Relaxed structures: Zr2SnSiO8

In Zr2SnSiO8, a fraction x of the Zr atoms was replaced by Ti. Every composition used one cell of 12 atoms with 2 of these sites, and the atoms and the lattice relaxed.

Ti2SnSiO8 (I-4m2), unstable to distortion according to a learned potential, relaxed in PBE (VASP):
{"group": "I-4m2", "cell": {"a": 6.433, "c": 6.444}, "sites": [["O", "8i", 0, 0.2023, 0.7211], ["O", "8i", 0, 0.3095, 0.077], ["Si", "2c", 0, 0.5, 0.25], ["Sn", "2b", 0, 0, 0.5], ["Ti", "2a", 0, 0, 0], ["Ti", "2d", 0, 0.5, 0.75]]}
